Relaxed structures: InAl3P2As2

Biaxial strain was applied to InAl3P2As2 in the (0001) plane. Positive strain is tensile. The atoms and the rest of the lattice relaxed, so that the only stress is the imposed one.

InAl3P2As2 (R3m), relaxed in PBEsol+D3(BJ) (VASP):
{"group": "R3m", "cell": {"a": 3.98, "c": 38.961}, "sites": [["Al", "3a", 0, 0, 0.2487], ["Al", "3a", 0, 0, 0.5034], ["Al", "3a", 0, 0, 0.9988], ["As", "3a", 0, 0, 0.3113], ["As", "3a", 0, 0, 0.816], ["In", "3a", 0, 0, 0.7493], ["P", "3a", 0, 0, 0.0587], ["P", "3a", 0, 0, 0.5638]]}

InAl3P2As2 (R3m), relaxed in r2SCAN-L (VASP):
{"group": "R3m", "cell": {"a": 4.013, "c": 39.35}, "sites": [["Al", "3a", 0, 0, 0.2489], ["Al", "3a", 0, 0, 0.5037], ["Al", "3a", 0, 0, 0.9986], ["As", "3a", 0, 0, 0.3112], ["As", "3a", 0, 0, 0.8163], ["In", "3a", 0, 0, 0.7492], ["P", "3a", 0, 0, 0.0582], ["P", "3a", 0, 0, 0.5638]]}

InAl3P2As2 (R3m), relaxed in r2SCAN0 (our DFT code):
{"group": "R3m", "cell": {"a": 4.002, "c": 39.222}, "sites": [["Al", "3a", 0, 0, 0.2489], ["Al", "3a", 0, 0, 0.5033], ["Al", "3a", 0, 0, 0.9988], ["As", "3a", 0, 0, 0.3113], ["As", "3a", 0, 0, 0.816], ["In", "3a", 0, 0, 0.7493], ["P", "3a", 0, 0, 0.0587], ["P", "3a", 0, 0, 0.5637]]}

InAl3P2As2 (R3m), -1% biaxial strain in the (0001) plane, relaxed in r2SCAN (our DFT code):
{"group": "R3m", "cell": {"a": 3.979, "c": 39.587}, "sites": [["Al", "3a", 0, 0, 0.0011], ["Al", "3a", 0, 0, 0.4964], ["Al", "3a", 0, 0, 0.7509], ["As", "3a", 0, 0, 0.184], ["As", "3a", 0, 0, 0.6889], ["In", "3a", 0, 0, 0.2504], ["P", "3a", 0, 0, 0.4364], ["P", "3a", 0, 0, 0.9417]]}

InAl3P2As2 (R3m), -1% biaxial strain in the (0001) plane, relaxed in PBEsol (our DFT code):
{"group": "R3m", "cell": {"a": 3.973, "c": 39.504}, "sites": [["Al", "3a", 0, 0, 0.249], ["Al", "3a", 0, 0, 0.5036], ["Al", "3a", 0, 0, 0.999], ["As", "3a", 0, 0, 0.3111], ["As", "3a", 0, 0, 0.8158], ["In", "3a", 0, 0, 0.7495], ["P", "3a", 0, 0, 0.0585], ["P", "3a", 0, 0, 0.5636]]}

InAl3P2As2 (R3m), -1% biaxial strain in the (0001) plane, relaxed in PBEsol+D3(BJ) (VASP):
{"group": "R3m", "cell": {"a": 3.94, "c": 39.197}, "sites": [["Al", "3a", 0, 0, 0.2489], ["Al", "3a", 0, 0, 0.5036], ["Al", "3a", 0, 0, 0.9989], ["As", "3a", 0, 0, 0.311], ["As", "3a", 0, 0, 0.8158], ["In", "3a", 0, 0, 0.7496], ["P", "3a", 0, 0, 0.0584], ["P", "3a", 0, 0, 0.5637]]}

InAl3P2As2 (R3m), -1% biaxial strain in the (0001) plane, relaxed in r2SCAN-L (VASP):
{"group": "R3m", "cell": {"a": 3.972, "c": 39.549}, "sites": [["Al", "3a", 0, 0, 0.249], ["Al", "3a", 0, 0, 0.5039], ["Al", "3a", 0, 0, 0.9988], ["As", "3a", 0, 0, 0.311], ["As", "3a", 0, 0, 0.8162], ["In", "3a", 0, 0, 0.7495], ["P", "3a", 0, 0, 0.058], ["P", "3a", 0, 0, 0.5637]]}

InAl3P2As2 (R3m), -1% biaxial strain in the (0001) plane, relaxed in r2SCAN0 (our DFT code):
{"group": "R3m", "cell": {"a": 3.962, "c": 39.43}, "sites": [["Al", "3a", 0, 0, 0.2491], ["Al", "3a", 0, 0, 0.5035], ["Al", "3a", 0, 0, 0.9989], ["As", "3a", 0, 0, 0.3111], ["As", "3a", 0, 0, 0.8158], ["In", "3a", 0, 0, 0.7496], ["P", "3a", 0, 0, 0.0585], ["P", "3a", 0, 0, 0.5635]]}

InAl3P2As2 (R3m), -1% biaxial strain in the (0001) plane, relaxed in HSE06 (our DFT code):
{"group": "R3m", "cell": {"a": 3.98, "c": 39.587}, "sites": [["Al", "3a", 0, 0, 0.249], ["Al", "3a", 0, 0, 0.5036], ["Al", "3a", 0, 0, 0.9989], ["As", "3a", 0, 0, 0.3111], ["As", "3a", 0, 0, 0.8159], ["In", "3a", 0, 0, 0.7495], ["P", "3a", 0, 0, 0.0584], ["P", "3a", 0, 0, 0.5636]]}

InAl3P2As2 (R3m), +1% biaxial strain in the (0001) plane, relaxed in r2SCAN (our DFT code):
{"group": "R3m", "cell": {"a": 4.06, "c": 39.182}, "sites": [["Al", "3a", 0, 0, 0.0014], ["Al", "3a", 0, 0, 0.4968], ["Al", "3a", 0, 0, 0.7512], ["As", "3a", 0, 0, 0.1837], ["As", "3a", 0, 0, 0.6885], ["In", "3a", 0, 0, 0.251], ["P", "3a", 0, 0, 0.4361], ["P", "3a", 0, 0, 0.9413]]}

InAl3P2As2 (R3m), +1% biaxial strain in the (0001) plane, relaxed in PBEsol (our DFT code):
{"group": "R3m", "cell": {"a": 4.053, "c": 39.061}, "sites": [["Al", "3a", 0, 0, 0.2486], ["Al", "3a", 0, 0, 0.5032], ["Al", "3a", 0, 0, 0.9986], ["As", "3a", 0, 0, 0.3116], ["As", "3a", 0, 0, 0.8162], ["In", "3a", 0, 0, 0.7489], ["P", "3a", 0, 0, 0.0589], ["P", "3a", 0, 0, 0.5639]]}

InAl3P2As2 (R3m), +1% biaxial strain in the (0001) plane, relaxed in PBEsol+D3(BJ) (VASP):
{"group": "R3m", "cell": {"a": 4.02, "c": 38.731}, "sites": [["Al", "3a", 0, 0, 0.0014], ["Al", "3a", 0, 0, 0.4968], ["Al", "3a", 0, 0, 0.7515], ["As", "3a", 0, 0, 0.1838], ["As", "3a", 0, 0, 0.6885], ["In", "3a", 0, 0, 0.251], ["P", "3a", 0, 0, 0.436], ["P", "3a", 0, 0, 0.9411]]}

InAl3P2As2 (R3m), +1% biaxial strain in the (0001) plane, relaxed in r2SCAN-L (VASP):
{"group": "R3m", "cell": {"a": 4.053, "c": 39.161}, "sites": [["Al", "3a", 0, 0, 0.0015], ["Al", "3a", 0, 0, 0.4965], ["Al", "3a", 0, 0, 0.7512], ["As", "3a", 0, 0, 0.1835], ["As", "3a", 0, 0, 0.6886], ["In", "3a", 0, 0, 0.2511], ["P", "3a", 0, 0, 0.436], ["P", "3a", 0, 0, 0.9416]]}

InAl3P2As2 (R3m), +1% biaxial strain in the (0001) plane, relaxed in r2SCAN0 (our DFT code):
{"group": "R3m", "cell": {"a": 4.042, "c": 39.021}, "sites": [["Al", "3a", 0, 0, 0.0013], ["Al", "3a", 0, 0, 0.4969], ["Al", "3a", 0, 0, 0.7512], ["As", "3a", 0, 0, 0.1839], ["As", "3a", 0, 0, 0.6884], ["In", "3a", 0, 0, 0.251], ["P", "3a", 0, 0, 0.4362], ["P", "3a", 0, 0, 0.9411]]}

InAl3P2As2 (R3m), +1% biaxial strain in the (0001) plane, relaxed in HSE06 (our DFT code):
{"group": "R3m", "cell": {"a": 4.06, "c": 39.176}, "sites": [["Al", "3a", 0, 0, 0.2487], ["Al", "3a", 0, 0, 0.5033], ["Al", "3a", 0, 0, 0.9986], ["As", "3a", 0, 0, 0.3115], ["As", "3a", 0, 0, 0.8162], ["In", "3a", 0, 0, 0.7489], ["P", "3a", 0, 0, 0.0588], ["P", "3a", 0, 0, 0.5639]]}

InAl3P2As2 (R3m), +2% biaxial strain in the (0001) plane, relaxed in r2SCAN (our DFT code):
{"group": "R3m", "cell": {"a": 4.1, "c": 38.991}, "sites": [["Al", "3a", 0, 0, 0.2487], ["Al", "3a", 0, 0, 0.503], ["Al", "3a", 0, 0, 0.9985], ["As", "3a", 0, 0, 0.3117], ["As", "3a", 0, 0, 0.8164], ["In", "3a", 0, 0, 0.7487], ["P", "3a", 0, 0, 0.0589], ["P", "3a", 0, 0, 0.564]]}

InAl3P2As2 (R3m), +2% biaxial strain in the (0001) plane, relaxed in PBEsol (our DFT code):
{"group": "R3m", "cell": {"a": 4.093, "c": 38.851}, "sites": [["Al", "3a", 0, 0, 0.0015], ["Al", "3a", 0, 0, 0.497], ["Al", "3a", 0, 0, 0.7515], ["As", "3a", 0, 0, 0.1836], ["As", "3a", 0, 0, 0.6882], ["In", "3a", 0, 0, 0.2513], ["P", "3a", 0, 0, 0.4359], ["P", "3a", 0, 0, 0.9409]]}

InAl3P2As2 (R3m), +2% biaxial strain in the (0001) plane, relaxed in PBEsol+D3(BJ) (VASP):
{"group": "R3m", "cell": {"a": 4.06, "c": 38.51}, "sites": [["Al", "3a", 0, 0, 0.0016], ["Al", "3a", 0, 0, 0.497], ["Al", "3a", 0, 0, 0.7516], ["As", "3a", 0, 0, 0.1836], ["As", "3a", 0, 0, 0.6882], ["In", "3a", 0, 0, 0.2513], ["P", "3a", 0, 0, 0.4358], ["P", "3a", 0, 0, 0.9409]]}

InAl3P2As2 (R3m), +2% biaxial strain in the (0001) plane, relaxed in r2SCAN-L (VASP):
{"group": "R3m", "cell": {"a": 4.093, "c": 38.978}, "sites": [["Al", "3a", 0, 0, 0.2487], ["Al", "3a", 0, 0, 0.5033], ["Al", "3a", 0, 0, 0.9984], ["As", "3a", 0, 0, 0.3116], ["As", "3a", 0, 0, 0.8166], ["In", "3a", 0, 0, 0.7487], ["P", "3a", 0, 0, 0.0586], ["P", "3a", 0, 0, 0.5641]]}

InAl3P2As2 (R3m), +2% biaxial strain in the (0001) plane, relaxed in r2SCAN0 (our DFT code):
{"group": "R3m", "cell": {"a": 4.082, "c": 38.827}, "sites": [["Al", "3a", 0, 0, 0.0015], ["Al", "3a", 0, 0, 0.497], ["Al", "3a", 0, 0, 0.7513], ["As", "3a", 0, 0, 0.1837], ["As", "3a", 0, 0, 0.6882], ["In", "3a", 0, 0, 0.2513], ["P", "3a", 0, 0, 0.436], ["P", "3a", 0, 0, 0.9409]]}

InAl3P2As2 (R3m), +2% biaxial strain in the (0001) plane, relaxed in HSE06 (our DFT code):
{"group": "R3m", "cell": {"a": 4.1, "c": 38.982}, "sites": [["Al", "3a", 0, 0, 0.0015], ["Al", "3a", 0, 0, 0.4969], ["Al", "3a", 0, 0, 0.7514], ["As", "3a", 0, 0, 0.1836], ["As", "3a", 0, 0, 0.6882], ["In", "3a", 0, 0, 0.2514], ["P", "3a", 0, 0, 0.436], ["P", "3a", 0, 0, 0.941]]}

InAl3P2As2 (R3m), +2% biaxial strain in the (0001) plane, other dimensions held, relaxed in r2SCAN (our DFT code):
{"group": "R3m", "cell": {"a": 4.1, "c": 39.381}, "sites": [["Al", "3a", 0, 0, 0.2488], ["Al", "3a", 0, 0, 0.5032], ["Al", "3a", 0, 0, 0.9986], ["As", "3a", 0, 0, 0.3116], ["As", "3a", 0, 0, 0.8163], ["In", "3a", 0, 0, 0.7488], ["P", "3a", 0, 0, 0.0588], ["P", "3a", 0, 0, 0.5639]]}

InAl3P2As2 (R3m), +2% biaxial strain in the (0001) plane, other dimensions held, relaxed in PBEsol (our DFT code):
{"group": "R3m", "cell": {"a": 4.093, "c": 39.279}, "sites": [["Al", "3a", 0, 0, 0.0013], ["Al", "3a", 0, 0, 0.4969], ["Al", "3a", 0, 0, 0.7513], ["As", "3a", 0, 0, 0.1838], ["As", "3a", 0, 0, 0.6883], ["In", "3a", 0, 0, 0.2512], ["P", "3a", 0, 0, 0.4361], ["P", "3a", 0, 0, 0.941]]}

InAl3P2As2 (R3m), +2% biaxial strain in the (0001) plane, other dimensions held, relaxed in PBEsol+D3(BJ) (VASP):
{"group": "R3m", "cell": {"a": 4.06, "c": 38.962}, "sites": [["Al", "3a", 0, 0, 0.0014], ["Al", "3a", 0, 0, 0.4969], ["Al", "3a", 0, 0, 0.7514], ["As", "3a", 0, 0, 0.1838], ["As", "3a", 0, 0, 0.6884], ["In", "3a", 0, 0, 0.2511], ["P", "3a", 0, 0, 0.436], ["P", "3a", 0, 0, 0.941]]}

InAl3P2As2 (R3m), +2% biaxial strain in the (0001) plane, other dimensions held, relaxed in r2SCAN-L (VASP):
{"group": "R3m", "cell": {"a": 4.093, "c": 39.351}, "sites": [["Al", "3a", 0, 0, 0.2488], ["Al", "3a", 0, 0, 0.5035], ["Al", "3a", 0, 0, 0.9985], ["As", "3a", 0, 0, 0.3115], ["As", "3a", 0, 0, 0.8165], ["In", "3a", 0, 0, 0.7488], ["P", "3a", 0, 0, 0.0585], ["P", "3a", 0, 0, 0.5639]]}

InAl3P2As2 (R3m), +2% biaxial strain in the (0001) plane, other dimensions held, relaxed in r2SCAN0 (our DFT code):
{"group": "R3m", "cell": {"a": 4.082, "c": 39.222}, "sites": [["Al", "3a", 0, 0, 0.0013], ["Al", "3a", 0, 0, 0.4969], ["Al", "3a", 0, 0, 0.7512], ["As", "3a", 0, 0, 0.1839], ["As", "3a", 0, 0, 0.6883], ["In", "3a", 0, 0, 0.2512], ["P", "3a", 0, 0, 0.4362], ["P", "3a", 0, 0, 0.941]]}

InAl3P2As2 (R3m), +2% biaxial strain in the (0001) plane, other dimensions held, relaxed in HSE06 (our DFT code):
{"group": "R3m", "cell": {"a": 4.1, "c": 39.377}, "sites": [["Al", "3a", 0, 0, 0.0013], ["Al", "3a", 0, 0, 0.4968], ["Al", "3a", 0, 0, 0.7513], ["As", "3a", 0, 0, 0.1838], ["As", "3a", 0, 0, 0.6884], ["In", "3a", 0, 0, 0.2512], ["P", "3a", 0, 0, 0.4361], ["P", "3a", 0, 0, 0.9411]]}
